Monoclinic Sb16Te5Se from first principles

Sb16Te5Se was built from Sb8Te3 (R-3m) by replacing 16.7% of the Te by Se in an ordered pattern.

How was it computed?
Structure relaxed by r2SCAN+rVV10 in the program VASP.

Computing times, on virtual CPUs of a shared Intel Xeon server
Method | k-points | One run
r2SCAN+rVV10 (VASP) | 8×5×2 | 11 min on 16 CPUs
HSE06 (VASP) | 4×3×1 | 10 min on 16 CPUs
HSEsol (VASP) | 4×3×1 | 8.2 min on 16 CPUs
One run is the wall time to compute the 22-atom cell from scratch, at fixed geometry with those k-points, plus any analysis of its bands, orbitals and charges, which differs between methods.

Where are the atoms?
Monoclinic, P2/m (No. 10), with a = 7.433 Å, b = 4.307 Å, c = 21.682 Å, β = 96.4°
Sb 2m (0.095, 0, 0.2854), 2n (0.596, 1/2, 0.2849), 2m (0.178, 0, 0.5355), 2n (0.322, 1/2, 0.4645), 2n (0.869, 1/2, 0.0835), 2m (0.356, 0, 0.0881), 2n (0.048, 1/2, 0.6431), 2m (0.452, 0, 0.3562)
Se 1a (0, 0, 0)
Te 1e (1/2, 1/2, 0), 2m (0.723, 0, 0.1616), 2n (0.221, 1/2, 0.1681)

What does the calculation predict?
Formation energy (eV/atom): r2SCAN+rVV10 gives −0.064
Volume per atom (Å³): r2SCAN+rVV10 gives 31.35

It has no band gap in r2SCAN+rVV10.